Relaxed structures: MgHg3S2Se2

In MgHg3S2Se2, every Mg atom was replaced by Zn or Pb. Each began in the structure of MgHg3S2Se2, and the atoms and the lattice relaxed within its symmetry.

MgHg3S2Se2 (Fmm2), relaxed in PBEsol (VASP):
{"group": "Fmm2", "cell": {"a": 8.421, "b": 8.424, "c": 11.916}, "sites": [["Hg", "4a", 0, 0, 0.7506], ["Hg", "8b", 0.25, 0.25, 0.4935], ["Mg", "4a", 0, 0, 0.2617], ["S", "8d", 0.246, 0, 0.3721], ["Se", "8c", 0, 0.2401, 0.1282]]}

ZnHg3S2Se2 (Fmm2), relaxed in r2SCAN (VASP):
{"group": "Fmm2", "cell": {"a": 8.352, "b": 8.425, "c": 11.81}, "sites": [["Hg", "4a", 0, 0, 0.7473], ["Hg", "8b", 0.25, 0.25, 0.4931], ["S", "8d", 0.2353, 0, 0.3688], ["Se", "8c", 0, 0.2305, 0.1334], ["Zn", "4a", 0, 0, 0.2622]]}

ZnHg3S2Se2 (Fmm2), relaxed in HSE06 (VASP):
{"group": "Fmm2", "cell": {"a": 8.374, "b": 8.416, "c": 11.809}, "sites": [["Hg", "4a", 0, 0, 0.7485], ["Hg", "8b", 0.25, 0.25, 0.4937], ["S", "8d", 0.2369, 0, 0.3693], ["Se", "8c", 0, 0.2327, 0.1322], ["Zn", "4a", 0, 0, 0.2612]]}

PbHg3S2Se2 (Fmm2), relaxed in r2SCAN (VASP):
{"group": "Fmm2", "cell": {"a": 8.605, "b": 9.188, "c": 12.108}, "sites": [["Hg", "4a", 0, 0, 0.2462], ["Hg", "8b", 0.25, 0.25, 0.0049], ["Pb", "4a", 0, 0, 0.7326], ["S", "8c", 0, 0.2245, 0.1202], ["Se", "8d", 0.242, 0, 0.3855]]}
